Relaxed structures: TiSnPt2Se8

Sheets with different numbers of (100) layers were taken from layered TiSnPt2Se8, stacked as in the bulk. Indices refer to the conventional cell of the ordered crystal (Cm). Each sheet stands free in vacuum, and its atoms and in-plane lattice relaxed.

TiSnPt2Se8 (Cm), relaxed in rVV10 (our DFT code):
{"group": "Cm", "cell": {"a": 13.573, "b": 3.78, "c": 12.835, "beta": 119.17}, "sites": [["Pt", "2a", 0.0085, 0, 0.497], ["Pt", "2a", 0.4992, 0, 0.2376], ["Se", "2a", 0.1198, 0.5, 0.0009], ["Se", "2a", 0.1209, 0.5, 0.4671], ["Se", "2a", 0.1278, 0, 0.2327], ["Se", "2a", 0.1338, 0, 0.7245], ["Se", "2a", 0.3537, 0, 0.0074], ["Se", "2a", 0.3677, 0.5, 0.7746], ["Se", "2a", 0.3884, 0.5, 0.269], ["Se", "2a", 0.389, 0, 0.5118], ["Sn", "2a", 0.0049, 0.5, 0.7603], ["Ti", "2a", 0.4862, 0.5, 0.0172]]}

TiSnPt2Se8 (Cm), relaxed in r2SCAN+D3(BJ) (our DFT code):
{"group": "Cm", "cell": {"a": 13.686, "b": 3.696, "c": 12.541, "beta": 118.08}, "sites": [["Pt", "2a", 0.0071, 0, 0.4968], ["Pt", "2a", 0.4999, 0, 0.2394], ["Se", "2a", 0.1156, 0.5, 0.4654], ["Se", "2a", 0.1173, 0.5, 0.9966], ["Se", "2a", 0.1236, 0, 0.2324], ["Se", "2a", 0.1277, 0, 0.7218], ["Se", "2a", 0.3605, 0, 0.0125], ["Se", "2a", 0.3717, 0.5, 0.7751], ["Se", "2a", 0.3917, 0, 0.5133], ["Se", "2a", 0.3928, 0.5, 0.2716], ["Sn", "2a", 0.0035, 0.5, 0.759], ["Ti", "2a", 0.4885, 0.5, 0.0161]]}

A sheet of TiSnPt2Se8 (Cm), 1 layer, relaxed in HSE06+D3 (VASP):
12
Lattice="3.6793 0 0 0 12.4575 0 0 0 16.3191" pbc="T T F"
Se 0 10.325 6.533
Se 0 4.294 6.604
Se 1.84 0.828 6.65
Se 1.84 7.366 6.723
Pt 0 6.316 8.049
Pt 1.84 9.472 8.045
Sn 1.84 3.028 8.11
Ti 0 12.177 8.145
Se 1.84 5.395 9.45
Se 0 8.426 9.362
Se 0 1.937 9.657
Se 1.84 11.41 9.703

A sheet of TiSnPt2Se8 (Cm), 1 layer, relaxed in rVV10 (our DFT code):
12
Lattice="3.7577 0 0 0 12.705 0 0 0 16.3191" pbc="T T F"
Se 0 10.541 6.463
Se 1.879 0.821 6.623
Se 0 4.391 6.568
Se 1.879 7.522 6.68
Pt 1.879 9.695 8.04
Sn 1.879 3.068 8.113
Pt 0 6.449 8.053
Ti 0 12.373 8.145
Se 0 8.615 9.404
Se 1.879 5.51 9.495
Se 0 1.936 9.697
Se 1.879 11.662 9.749

A sheet of TiSnPt2Se8 (Cm), 1 layer, relaxed in r2SCAN+D3(BJ) (our DFT code):
12
Lattice="3.6909 0 0 0 12.499 0 0 0 16.3191" pbc="T T F"
Se 0 10.355 6.51
Se 1.845 0.839 6.642
Se 0 4.307 6.601
Se 1.845 7.387 6.712
Pt 1.845 9.513 8.041
Sn 1.845 3.035 8.117
Pt 0 6.337 8.054
Ti 0 12.207 8.137
Se 0 8.46 9.373
Se 1.845 5.413 9.467
Se 0 1.938 9.67
Se 1.845 11.452 9.706

A sheet of TiSnPt2Se8 (Cm), 2 layers, relaxed in HSE06+D3 (VASP):
24
Lattice="3.6802 0 0 0 12.4661 0 0 0 22.2449" pbc="T T F"
Se 0 4.253 6.44
Se 1.84 0.736 6.513
Se 0 10.26 6.459
Se 1.84 7.316 6.626
Sn 1.84 2.958 7.92
Pt 0 6.246 7.933
Pt 1.84 9.406 7.97
Ti 0 12.128 8.055
Se 1.84 5.29 9.305
Se 0 8.344 9.273
Se 0 1.899 9.492
Se 1.84 11.368 9.607
Se 1.84 7.215 12.578
Se 1.84 1.119 12.665
Se 0 4.233 12.734
Se 0 10.15 12.728
Pt 1.84 3.179 14.061
Pt 0 6.337 14.068
Ti 1.84 9.043 14.209
Sn 0 12.353 14.188
Se 1.84 5.285 15.375
Se 0 2.279 15.478
Se 1.84 11.26 15.733
Se 0 8.254 15.758

A sheet of TiSnPt2Se8 (Cm), 2 layers, relaxed in rVV10 (our DFT code):
24
Lattice="3.7685 0 0 0 12.7589 0 0 0 22.2449" pbc="T T F"
Se 0 4.376 6.474
Se 0 10.496 6.547
Se 1.884 0.695 6.58
Se 1.884 7.488 6.724
Sn 1.884 2.997 7.962
Pt 0 6.377 8.059
Pt 1.884 9.638 8.115
Ti 0 12.369 8.189
Se 1.884 5.356 9.441
Se 0 8.531 9.457
Se 0 1.92 9.601
Se 1.884 11.662 9.778
Se 1.884 7.442 12.404
Se 1.884 1.146 12.524
Se 0 4.362 12.54
Se 0 10.38 12.628
Pt 1.884 3.278 13.917
Pt 0 6.532 13.934
Ti 1.884 9.229 14.129
Sn 0 12.642 14.109
Se 1.884 5.435 15.273
Se 0 2.377 15.388
Se 0 8.461 15.706
Se 1.884 11.5 15.688

A sheet of TiSnPt2Se8 (Cm), 2 layers, relaxed in r2SCAN+D3(BJ) (our DFT code):
24
Lattice="3.6943 0 0 0 12.5185 0 0 0 22.2449" pbc="T T F"
Se 0 4.274 6.475
Se 0 10.296 6.518
Se 1.847 0.732 6.559
Se 1.847 7.343 6.683
Sn 1.847 2.964 7.953
Pt 0 6.265 7.996
Pt 1.847 9.447 8.042
Ti 0 12.171 8.122
Se 1.847 5.288 9.368
Se 0 8.371 9.357
Se 0 1.911 9.545
Se 1.847 11.42 9.68
Se 1.847 7.257 12.501
Se 1.847 1.119 12.604
Se 0 4.255 12.651
Se 0 10.205 12.674
Pt 1.847 3.198 13.995
Pt 0 6.377 14.002
Sn 0 12.408 14.143
Ti 1.847 9.078 14.154
Se 1.847 5.312 15.318
Se 0 2.299 15.427
Se 0 8.29 15.708
Se 1.847 11.309 15.695

A sheet of TiSnPt2Se8 (Cm), 3 layers, relaxed in HSE06+D3 (VASP):
36
Lattice="3.6809 0 0 0 12.4716 0 0 0 28.1706" pbc="T T F"
Se 0 4.263 6.296
Se 0 10.274 6.324
Se 1.84 0.743 6.377
Se 1.84 7.33 6.485
Sn 1.84 2.971 7.777
Pt 0 6.258 7.789
Pt 1.84 9.418 7.833
Ti 0 12.142 7.919
Se 0 8.353 9.133
Se 1.84 5.302 9.161
Se 0 1.912 9.349
Se 1.84 11.38 9.471
Se 1.84 1.07 12.5
Se 1.84 7.138 12.505
Se 0 4.176 12.636
Se 0 10.056 12.594
Pt 1.84 3.102 13.944
Pt 0 6.262 13.995
Sn 0 12.282 13.998
Ti 1.84 8.981 14.12
Se 0 2.167 15.331
Se 1.84 5.193 15.288
Se 1.84 11.221 15.567
Se 0 8.203 15.664
Se 0 4.002 18.648
Se 0 10.375 18.727
Se 1.84 1.021 18.799
Se 1.84 6.936 18.794
Pt 1.84 3.122 20.137
Pt 0 12.435 20.124
Sn 1.84 9.141 20.248
Ti 0 5.831 20.278
Se 0 2.067 21.441
Se 1.84 11.534 21.538
Se 1.84 5.04 21.826
Se 0 8.05 21.796

A sheet of TiSnPt2Se8 (Cm), 3 layers, relaxed in rVV10 (our DFT code):
36
Lattice="3.7718 0 0 0 12.7809 0 0 0 28.1706" pbc="T T F"
Se 0 4.353 6.448
Se 0 10.476 6.549
Se 1.886 0.655 6.564
Se 1.886 7.467 6.714
Sn 1.886 2.97 7.928
Pt 0 6.35 8.041
Pt 1.886 9.612 8.113
Ti 0 12.359 8.18
Se 1.886 5.328 9.422
Se 0 8.497 9.449
Se 0 1.896 9.569
Se 1.886 11.646 9.768
Se 1.886 1.116 12.438
Se 1.886 7.36 12.471
Se 0 4.308 12.582
Se 0 10.28 12.585
Pt 1.886 3.195 13.929
Pt 0 6.456 14.006
Sn 0 12.586 13.971
Ti 1.886 9.178 14.161
Se 0 2.217 15.348
Se 1.886 5.339 15.332
Se 1.886 11.496 15.599
Se 0 8.44 15.735
Se 0 4.198 18.352
Se 1.886 1.112 18.472
Se 0 10.66 18.465
Se 1.886 7.132 18.574
Pt 0 0.021 19.846
Pt 1.886 3.28 19.875
Sn 1.886 9.399 20.049
Ti 0 5.985 20.078
Se 0 2.177 21.206
Se 1.886 11.903 21.316
Se 0 8.259 21.63
Se 1.886 5.209 21.651

A sheet of TiSnPt2Se8 (Cm), 3 layers, relaxed in r2SCAN+D3(BJ) (our DFT code):
36
Lattice="3.695 0 0 0 12.5255 0 0 0 28.1706" pbc="T T F"
Se 0 4.271 6.411
Se 1.847 0.717 6.509
Se 0 10.294 6.48
Se 1.847 7.344 6.631
Sn 1.847 2.959 7.886
Pt 0 6.259 7.938
Pt 1.847 9.44 8
Ti 0 12.173 8.083
Se 1.847 5.281 9.308
Se 0 8.357 9.31
Se 0 1.913 9.482
Se 1.847 11.416 9.639
Se 1.847 1.076 12.479
Se 1.847 7.176 12.505
Se 0 4.2 12.621
Se 0 10.097 12.592
Pt 1.847 3.115 13.937
Pt 0 6.297 14.005
Sn 0 12.334 13.98
Ti 1.847 9.017 14.138
Se 0 2.164 15.33
Se 1.847 5.212 15.305
Se 1.847 11.279 15.569
Se 0 8.242 15.686
Se 0 4.048 18.482
Se 1.847 1.046 18.624
Se 0 10.427 18.581
Se 1.847 6.994 18.653
Pt 1.847 3.166 19.98
Pt 0 12.51 19.966
Ti 0 5.869 20.135
Sn 1.847 9.199 20.12
Se 0 2.098 21.292
Se 1.847 11.613 21.398
Se 1.847 5.078 21.688
Se 0 8.102 21.673
